Relaxed structures: WZrSe3Te

The amount of In in WZrSe3Te was varied, by putting it in place of one Zr atom in cells of 36 and 24 atoms. In each cell the atoms and the lattice relaxed.

In substituting for Zr in WZrSe3Te (P-3m1), 16.7% In, relaxed in r2SCAN+rVV10 (VASP):
{"group": "P31m", "cell": {"a": 6.157, "c": 26.677}, "sites": [["In", "1a", 0, 0, 0.1251], ["Se", "1a", 0, 0, 0.307], ["Se", "1a", 0, 0, 0.8112], ["Se", "1a", 0, 0, 0.9398], ["Se", "2b", "1/3", "2/3", 0.307], ["Se", "2b", "1/3", "2/3", 0.8111], ["Se", "2b", "1/3", "2/3", 0.9397], ["Se", "3c", 0, 0.6535, 0.1906], ["Se", "3c", 0, 0.6552, 0.0591], ["Se", "3c", 0, 0.6666, 0.6928], ["Te", "1a", 0, 0, 0.4334], ["Te", "2b", "1/3", "2/3", 0.4334], ["Te", "3c", 0, 0.6667, 0.5663], ["W", "1a", 0, 0, 0.6341], ["W", "2b", "1/3", "2/3", 0.6341], ["W", "3c", 0, 0.6665, 0.3655], ["Zr", "2b", "1/3", "2/3", 0.1245], ["Zr", "3c", 0, 0.6666, 0.8757]]}

In substituting for Zr in WZrSe3Te (P-3m1), 16.7% In, relaxed in rev-vdW-DF2 (VASP):
{"group": "P31m", "cell": {"a": 6.136, "c": 26.502}, "sites": [["In", "1a", 0, 0, 0.1251], ["Se", "1a", 0, 0, 0.3063], ["Se", "1a", 0, 0, 0.8099], ["Se", "1a", 0, 0, 0.9407], ["Se", "2b", "1/3", "2/3", 0.3064], ["Se", "2b", "1/3", "2/3", 0.8099], ["Se", "2b", "1/3", "2/3", 0.9406], ["Se", "3c", 0, 0.6506, 0.1916], ["Se", "3c", 0, 0.6536, 0.0573], ["Se", "3c", 0, 0.6666, 0.6939], ["Te", "1a", 0, 0, 0.4352], ["Te", "2b", "1/3", "2/3", 0.4353], ["Te", "3c", 0, 0.6667, 0.5649], ["W", "1a", 0, 0, 0.6341], ["W", "2b", "1/3", "2/3", 0.6341], ["W", "3c", 0, 0.6666, 0.3661], ["Zr", "2b", "1/3", "2/3", 0.1239], ["Zr", "3c", 0, 0.6667, 0.8755]]}

In substituting for Zr in WZrSe3Te (P-3m1), 25% In, relaxed in r2SCAN+rVV10 (VASP):
24
Lattice="3.5546 0 0 -1.7773 3.0784 0 0 0 53.4734" pbc="T T T"
Se 0 2.052 1.55
In 1.777 1.026 3.348
Se 0 2.052 5.151
Se 1.777 1.026 8.251
W 0 2.052 9.814
Te 1.777 1.026 11.624
Te 0 2.052 15.162
W 1.777 1.026 16.972
Se 0 2.052 18.537
Se 1.777 1.026 21.701
Zr 0 2.052 23.42
Se 1.777 1.026 25.132
Se 0 2.052 28.343
Zr 1.777 1.026 30.055
Se 0 2.052 31.774
Se 1.777 1.026 34.942
W 0 2.052 36.508
Te 1.777 1.026 38.317
Te 0 2.052 41.858
W 1.777 1.026 43.667
Se 0 2.052 45.233
Se 1.777 1.026 48.388
Zr 0 2.052 50.111
Se 1.777 1.026 51.819

In substituting for Zr in WZrSe3Te (P-3m1), 25% In, relaxed in rev-vdW-DF2 (VASP):
24
Lattice="3.5453 0 0 -1.7726 3.0703 0 0 0 53.0047" pbc="T T T"
Se 0 2.047 1.478
In 1.773 1.023 3.305
Se 0 2.047 5.141
Se 1.773 1.023 8.14
W 0 2.047 9.721
Te 1.773 1.023 11.552
Te 0 2.047 14.98
W 1.773 1.023 16.813
Se 0 2.047 18.395
Se 1.773 1.023 21.478
Zr 0 2.047 23.215
Se 1.773 1.023 24.942
Se 0 2.047 28.058
Zr 1.773 1.023 29.785
Se 0 2.047 31.522
Se 1.773 1.023 34.613
W 0 2.047 36.197
Te 1.773 1.023 38.029
Te 0 2.047 41.467
W 1.773 1.023 43.298
Se 0 2.047 44.882
Se 1.773 1.023 47.948
Zr 0 2.047 49.686
Se 1.773 1.023 51.412
